Relaxed structures: W2Ag

Films of W2Ag with (001) faces were cut to different thicknesses. Each has the bulk's composition, and bare surfaces. Indices refer to the conventional cell of the ordered crystal (Fmmm). On the cubic axes of the simpler crystal in which W and Ag aren't told apart, (001) is of the type {110}. The in-plane lattice was held at the bulk's, and all atoms relaxed.

W2Ag (Fmmm), relaxed in r2SCAN+rVV10 (VASP):
{"group": "Fmmm", "cell": {"a": 3.175, "b": 4.359, "c": 13.906}, "sites": [["Ag", "4a", 0, 0, 0], ["W", "8i", 0, 0, 0.3286]]}

W2Ag (Fmmm), relaxed in WC (SIESTA):
{"group": "Fmmm", "cell": {"a": 3.188, "b": 4.372, "c": 13.936}, "sites": [["Ag", "4a", 0, 0, 0], ["W", "8i", 0, 0, 0.3291]]}

The (001) surface of W2Ag (Fmmm), 6.9 Å film, relaxed in r2SCAN (VASP):
3
Lattice="2.714 -0.0047 0 -0.8322 2.5833 0 0 0 17.7412" pbc="T T F"
W 0 0 6.489
Ag 0.941 1.289 8.871
W 0 0 11.252

The (001) surface of W2Ag (Fmmm), 6.9 Å film, relaxed in PBEsol (Quantum ESPRESSO):
3
Lattice="2.6939 0.0031 0 -0.8187 2.5664 0 0 0 17.7412" pbc="T T F"
W 0 0 6.522
Ag 0.938 1.285 8.871
W 0 0 11.219

The (001) surface of W2Ag (Fmmm), 6.9 Å film, relaxed in LDA (VASP):
3
Lattice="2.6714 0.0087 0 -0.8065 2.5467 0 0 0 17.7412" pbc="T T F"
W 0 0 6.55
Ag 0.932 1.278 8.871
W 0 0 11.191

The (001) surface of W2Ag (Fmmm), 6.9 Å film, relaxed in r2SCAN+rVV10 (VASP):
3
Lattice="2.6965 -0.0023 0 -0.8246 2.5673 0 0 0 17.7412" pbc="T T F"
W 0 0 6.502
Ag 0.936 1.282 8.871
W 0 0 11.24

The (001) surface of W2Ag (Fmmm), 6.9 Å film, relaxed in WC (SIESTA):
3
Lattice="2.7056 -0.0009 0 -0.8261 2.5764 0 0 0 17.7412" pbc="T T F"
W 0 0 6.51
Ag 0.94 1.288 8.871
W 0 0 11.231

The (001) surface of W2Ag (Fmmm), 13.9 Å film, relaxed in r2SCAN (VASP):
6
Lattice="2.714 -0.0047 0 -0.8322 2.5833 0 0 0 24.6792" pbc="T T F"
W 0 0 6.452
Ag 0.941 1.289 8.831
W 0 0 11.236
W 0.941 1.289 13.444
Ag 0 0 15.849
W 0.941 1.289 18.227

The (001) surface of W2Ag (Fmmm), 13.9 Å film, relaxed in PBEsol (Quantum ESPRESSO):
6
Lattice="2.6939 0.0031 0 -0.8187 2.5664 0 0 0 24.6792" pbc="T T F"
W 0 0 6.513
Ag 0.938 1.285 8.863
W 0 0 11.235
W 0.938 1.285 13.444
Ag 0 0 15.816
W 0.938 1.285 18.166

The (001) surface of W2Ag (Fmmm), 13.9 Å film, relaxed in LDA (VASP):
6
Lattice="2.6714 0.0087 0 -0.8065 2.5467 0 0 0 24.6792" pbc="T T F"
W 0 0 6.568
Ag 0.932 1.278 8.894
W 0 0 11.241
W 0.932 1.278 13.438
Ag 0 0 15.785
W 0.932 1.278 18.111

The (001) surface of W2Ag (Fmmm), 13.9 Å film, relaxed in r2SCAN+rVV10 (VASP):
6
Lattice="2.6965 -0.0023 0 -0.8246 2.5673 0 0 0 24.6792" pbc="T T F"
W 0 0 6.483
Ag 0.936 1.282 8.852
W 0 0 11.242
W 0.936 1.282 13.438
Ag 0 0 15.828
W 0.936 1.282 18.196

The (001) surface of W2Ag (Fmmm), 13.9 Å film, relaxed in WC (SIESTA):
6
Lattice="2.7056 -0.0009 0 -0.8261 2.5764 0 0 0 24.6792" pbc="T T F"
W 0 0 6.49
Ag 0.94 1.288 8.852
W 0 0 11.233
W 0.94 1.288 13.446
Ag 0 0 15.827
W 0.94 1.288 18.19

The (001) surface of W2Ag (Fmmm), 20.8 Å film, relaxed in r2SCAN (VASP):
9
Lattice="2.714 -0.0047 0 -0.8322 2.5833 0 0 0 31.6173" pbc="T T F"
W 0 0 6.402
Ag 0.941 1.289 8.782
W 0 0 11.191
W 0.941 1.289 13.398
Ag 0 0 15.809
W 0.941 1.289 18.22
W 0 0 20.426
Ag 0.941 1.289 22.835
W 0 0 25.216

The (001) surface of W2Ag (Fmmm), 20.8 Å film, relaxed in PBEsol (Quantum ESPRESSO):
9
Lattice="2.6939 0.0031 0 -0.8187 2.5664 0 0 0 31.6173" pbc="T T F"
W 0 0 6.509
Ag 0.938 1.285 8.86
W 0 0 11.231
W 0.938 1.285 13.437
Ag 0 0 15.809
W 0.938 1.285 18.181
W 0 0 20.386
Ag 0.938 1.285 22.757
W 0 0 25.108

The (001) surface of W2Ag (Fmmm), 20.8 Å film, relaxed in LDA (VASP):
9
Lattice="2.6714 0.0087 0 -0.8065 2.5467 0 0 0 31.6173" pbc="T T F"
W 0 0 6.593
Ag 0.932 1.278 8.918
W 0 0 11.266
W 0.932 1.278 13.46
Ag 0 0 15.809
W 0.932 1.278 18.157
W 0 0 20.351
Ag 0.932 1.278 22.699
W 0 0 25.024

The (001) surface of W2Ag (Fmmm), 20.8 Å film, relaxed in r2SCAN+rVV10 (VASP):
9
Lattice="2.6965 -0.0023 0 -0.8246 2.5673 0 0 0 31.6173" pbc="T T F"
W 0 0 6.46
Ag 0.936 1.282 8.829
W 0 0 11.22
W 0.936 1.282 13.414
Ag 0 0 15.809
W 0.936 1.282 18.203
W 0 0 20.397
Ag 0.936 1.282 22.788
W 0 0 25.157

The (001) surface of W2Ag (Fmmm), 20.8 Å film, relaxed in WC (SIESTA):
9
Lattice="2.7056 -0.0009 0 -0.8261 2.5764 0 0 0 31.6173" pbc="T T F"
W 0 0 6.471
Ag 0.94 1.288 8.833
W 0 0 11.215
W 0.94 1.288 13.424
Ag 0 0 15.809
W 0.94 1.288 18.193
W 0 0 20.403
Ag 0.94 1.288 22.784
W 0 0 25.147
